Relaxed structures: GeS2

In GeS2, one Ge atom in 16 was replaced by V or Fe. All runs used one cell of 48 atoms, in which the atoms and the lattice relaxed.

V substituting for Ge in GeS2 (I-42d), 1 in 16, spin-polarized, relaxed in HSE06:
{"group": "I-4", "cell": {"a": 11.438, "c": 18.156}, "sites": [["Ge", "2b", 0, 0, 0.5], ["Ge", "4f", 0, 0.5, 0.0007], ["Ge", "8g", 0.0001, 0.252, 0.8744], ["Ge", "8g", 0.0002, 0.7502, 0.3747], ["Ge", "8g", 0.2492, 0.2504, 0.7504], ["S", "8g", 0.1079, 0.1226, 0.9356], ["S", "8g", 0.1113, 0.1252, 0.4375], ["S", "8g", 0.1115, 0.6251, 0.9384], ["S", "8g", 0.1118, 0.6249, 0.4369], ["S", "8g", 0.1239, 0.3636, 0.8113], ["S", "8g", 0.1246, 0.8619, 0.3119], ["S", "8g", 0.1254, 0.8601, 0.8126], ["S", "8g", 0.1256, 0.3612, 0.3127], ["V", "2a", 0, 0, 0]]}

V substituting for Ge in GeS2 (I-42d), 1 in 16, spin-polarized, relaxed in PBEsol:
{"group": "I-4", "cell": {"a": 11.129, "c": 18.178}, "sites": [["Ge", "2b", 0, 0, 0.5], ["Ge", "4f", 0, 0.5, 0.0009], ["Ge", "8g", 0.0001, 0.7474, 0.8748], ["Ge", "8g", 0.0006, 0.7501, 0.3746], ["Ge", "8g", 0.2491, 0.2508, 0.7505], ["S", "8g", 0.1146, 0.1221, 0.9373], ["S", "8g", 0.1187, 0.1255, 0.4375], ["S", "8g", 0.1196, 0.6248, 0.9387], ["S", "8g", 0.1198, 0.6244, 0.4366], ["S", "8g", 0.1239, 0.3717, 0.8115], ["S", "8g", 0.1248, 0.8696, 0.3117], ["S", "8g", 0.1252, 0.8674, 0.8127], ["S", "8g", 0.1257, 0.3687, 0.3127], ["V", "2a", 0, 0, 0]]}

V substituting for Ge in GeS2 (I-42d), 1 in 16, spin-polarized, relaxed in r2SCAN:
{"group": "I-4", "cell": {"a": 11.32, "c": 18.185}, "sites": [["Ge", "2b", 0, 0, 0.5], ["Ge", "4f", 0, 0.5, 0.0007], ["Ge", "8g", 0.0001, 0.2525, 0.8744], ["Ge", "8g", 0.0004, 0.7502, 0.3746], ["Ge", "8g", 0.2493, 0.2506, 0.7505], ["S", "8g", 0.1107, 0.1228, 0.9359], ["S", "8g", 0.114, 0.1253, 0.4375], ["S", "8g", 0.1145, 0.625, 0.9384], ["S", "8g", 0.1148, 0.6247, 0.4369], ["S", "8g", 0.1242, 0.3668, 0.8114], ["S", "8g", 0.1249, 0.8648, 0.3119], ["S", "8g", 0.1251, 0.8628, 0.8125], ["S", "8g", 0.1254, 0.3639, 0.3127], ["V", "2a", 0, 0, 0]]}

V substituting for Ge in GeS2 (I-42d), 1 in 16, spin-polarized, relaxed in r2SCAN+rVV10:
{"group": "I-4", "cell": {"a": 11.034, "c": 18.372}, "sites": [["Ge", "2b", 0, 0, 0.5], ["Ge", "4f", 0, 0.5, 0.0007], ["Ge", "8g", 0.0001, 0.2526, 0.8745], ["Ge", "8g", 0.0006, 0.7502, 0.3747], ["Ge", "8g", 0.2493, 0.7494, 0.7495], ["S", "8g", 0.116, 0.1232, 0.9364], ["S", "8g", 0.1189, 0.1254, 0.4375], ["S", "8g", 0.1196, 0.6248, 0.9383], ["S", "8g", 0.12, 0.6246, 0.437], ["S", "8g", 0.1245, 0.3718, 0.8117], ["S", "8g", 0.1248, 0.8678, 0.8124], ["S", "8g", 0.1251, 0.8697, 0.3119], ["S", "8g", 0.1251, 0.369, 0.3125], ["V", "2a", 0, 0, 0]]}

Fe substituting for Ge in GeS2 (I-42d), 1 in 16, spin-polarized, relaxed in HSE06:
{"group": "I-4", "cell": {"a": 11.508, "c": 17.86}, "sites": [["Fe", "2a", 0, 0, 0], ["Ge", "2b", 0, 0, 0.5], ["Ge", "4f", 0, 0.5, 0.0022], ["Ge", "8g", 0.0002, 0.7508, 0.3741], ["Ge", "8g", 0.0008, 0.2523, 0.8776], ["Ge", "8g", 0.2479, 0.7488, 0.7505], ["S", "8g", 0.1105, 0.1321, 0.9444], ["S", "8g", 0.1108, 0.1252, 0.4375], ["S", "8g", 0.1116, 0.6244, 0.4352], ["S", "8g", 0.1118, 0.6227, 0.9387], ["S", "8g", 0.1236, 0.8593, 0.8144], ["S", "8g", 0.1241, 0.3627, 0.8126], ["S", "8g", 0.1253, 0.8622, 0.3119], ["S", "8g", 0.1261, 0.3592, 0.3117]]}

Fe substituting for Ge in GeS2 (I-42d), 1 in 16, spin-polarized, relaxed in PBEsol:
{"group": "I-4", "cell": {"a": 11.202, "c": 17.82}, "sites": [["Fe", "2a", 0, 0, 0], ["Ge", "2b", 0, 0, 0.5], ["Ge", "4f", 0, 0.5, 0.0022], ["Ge", "8g", 0.0007, 0.7509, 0.374], ["Ge", "8g", 0.0019, 0.2506, 0.8785], ["Ge", "8g", 0.2466, 0.7492, 0.7506], ["S", "8g", 0.1161, 0.1307, 0.9481], ["S", "8g", 0.1182, 0.1254, 0.4374], ["S", "8g", 0.1192, 0.6238, 0.9391], ["S", "8g", 0.1196, 0.6242, 0.4353], ["S", "8g", 0.1226, 0.8677, 0.8146], ["S", "8g", 0.1238, 0.3701, 0.8132], ["S", "8g", 0.1262, 0.3663, 0.3116], ["S", "8g", 0.1266, 0.8696, 0.3121]]}

Fe substituting for Ge in GeS2 (I-42d), 1 in 16, spin-polarized, relaxed in r2SCAN:
{"group": "I-4", "cell": {"a": 11.386, "c": 17.875}, "sites": [["Fe", "2a", 0, 0, 0], ["Ge", "2b", 0, 0, 0.5], ["Ge", "4f", 0, 0.5, 0.0019], ["Ge", "8g", 0.0001, 0.7507, 0.3742], ["Ge", "8g", 0.001, 0.2515, 0.8776], ["Ge", "8g", 0.2477, 0.749, 0.7506], ["S", "8g", 0.1127, 0.1311, 0.9449], ["S", "8g", 0.1138, 0.1252, 0.4375], ["S", "8g", 0.1144, 0.6244, 0.4355], ["S", "8g", 0.1145, 0.6233, 0.9387], ["S", "8g", 0.1236, 0.8627, 0.8143], ["S", "8g", 0.1239, 0.3653, 0.8126], ["S", "8g", 0.1254, 0.8648, 0.3121], ["S", "8g", 0.1264, 0.3622, 0.3119]]}

Fe substituting for Ge in GeS2 (I-42d), 1 in 16, spin-polarized, relaxed in r2SCAN+rVV10:
{"group": "I-4", "cell": {"a": 11.107, "c": 18.041}, "sites": [["Fe", "2a", 0, 0, 0], ["Ge", "2b", 0, 0, 0.5], ["Ge", "4f", 0, 0.5, 0.0014], ["Ge", "8g", 0.0002, 0.2495, 0.3745], ["Ge", "8g", 0.0014, 0.2509, 0.8774], ["Ge", "8g", 0.2477, 0.7491, 0.7508], ["S", "8g", 0.1183, 0.1306, 0.9444], ["S", "8g", 0.1189, 0.1252, 0.4376], ["S", "8g", 0.1191, 0.6243, 0.4358], ["S", "8g", 0.1192, 0.6236, 0.9383], ["S", "8g", 0.1236, 0.8681, 0.8143], ["S", "8g", 0.1236, 0.37, 0.8122], ["S", "8g", 0.1252, 0.8694, 0.3123], ["S", "8g", 0.127, 0.3673, 0.3122]]}
